Relaxed structures: HfC

In HfC, every Hf atom was replaced by Ti, Zr or Nb. Each began in the structure of HfC, and the atoms and the lattice relaxed within its symmetry.

HfC (Fm-3m), relaxed in RPBE+SOC (VASP):
{"group": "Fm-3m", "cell": {"a": 4.672}, "sites": [["C", "4b", 0, 0, 0.5], ["Hf", "4a", 0, 0, 0]]}

TiC (Fm-3m), relaxed in PBE (Quantum ESPRESSO):
{"group": "Fm-3m", "cell": {"a": 4.333}, "sites": [["C", "4b", 0, 0, 0.5], ["Ti", "4a", 0, 0, 0]]}

TiC (Fm-3m), relaxed in RPBE+SOC (VASP):
{"group": "Fm-3m", "cell": {"a": 4.361}, "sites": [["C", "4b", 0, 0, 0.5], ["Ti", "4a", 0, 0, 0]]}

ZrC (Fm-3m), relaxed in RPBE+SOC (VASP):
{"group": "Fm-3m", "cell": {"a": 4.734}, "sites": [["C", "4b", 0, 0, 0.5], ["Zr", "4a", 0, 0, 0]]}

NbC (Fm-3m), relaxed in RPBE+SOC (VASP):
{"group": "Fm-3m", "cell": {"a": 4.502}, "sites": [["C", "4b", 0, 0, 0.5], ["Nb", "4a", 0, 0, 0]]}

NbC (Fm-3m), relaxed in SCAN (VASP):
{"group": "Fm-3m", "cell": {"a": 4.5}, "sites": [["C", "4b", 0, 0, 0.5], ["Nb", "4a", 0, 0, 0]]}

TiC (Fm-3m), held on the lattice of HfC, relaxed in PBE (Quantum ESPRESSO):
{"group": "Fm-3m", "cell": {"a": 4.652}, "sites": [["C", "4b", 0, 0, 0.5], ["Ti", "4a", 0, 0, 0]]}

TiC (Fm-3m), held on the lattice of HfC, relaxed in RPBE+SOC (VASP):
{"group": "Fm-3m", "cell": {"a": 4.672}, "sites": [["C", "4b", 0, 0, 0.5], ["Ti", "4a", 0, 0, 0]]}
